KBa2O6Br (Fm-3m)

This crystal was modelled from NaBa2O6I (Fm-3m) by replacing I by Br, then replacing Na by K.

Method
The geometry is from PBEsol (VASP, 520 eV cutoff) under symmetry constraints. Single-point runs followed with the hybrid PBE0 (Quantum ESPRESSO) and r2SCAN+D3(BJ) (GPAW). Values from the machine-learned potential MACE-MPA-0 follow a separate relaxation.

Computing times, on virtual CPUs of a shared Intel Xeon server
Method | k-points | One run
PBEsol (VASP) | 6×6×6 | not given
r2SCAN+D3(BJ) (GPAW) | 6×6×6 | 3.9 min on 6 CPUs
PBE0 (Quantum ESPRESSO) | 3×3×3 | not given
MACE-MPA-0 | n/a | under 1 s on 1 CPU
One run is the wall time to compute the 10-atom cell from scratch, at fixed geometry with those k-points, plus any analysis of its bands, orbitals and charges, which differs between methods.

The formation energy's elemental references include the Br2 molecule.

Structure
The crystal is cubic, Fm-3m (No. 225), with a = 8.397 Å. Its sites are O 24e (0, 0, 0.214); K 4b (0, 0, 1/2); Br 4a (0, 0, 0); Ba 8c (1/4, 1/4, 1/4). K has 6 O at 2.40 Å; Br has 6 O at 1.80 Å.

Properties
Property | Method and value
Band gap (eV) | PBEsol gives 1.56, PBE0 gives 4.09, r2SCAN+D3(BJ) gives 2.18
Formation energy (eV/atom) | PBEsol gives −1.506, MACE-MPA-0 gives −1.431
Volume per atom (Å³) | PBEsol gives 14.80, MACE-MPA-0 gives 15.46
Mean static permittivity | PBEsol gives 17.1
Bulk modulus (GPa) | PBEsol gives 87, MACE-MPA-0 gives 72
Harmonic-mean electron mass (m_e) | PBEsol gives 0.601
Long-wavelength refractive index | PBEsol gives 1.97
Shear modulus (GPa) | PBEsol gives 39, MACE-MPA-0 gives 36
Debye temperature from elasticity (K) | PBEsol gives 361, MACE-MPA-0 gives 350

In PBEsol the gap is direct; the valence edge is mainly O p; the conduction edge is mainly O p.

Stability
At 0 K, PBEsol finds it unstable, with imaginary vibration at the zone centre (down to 57i cm⁻¹).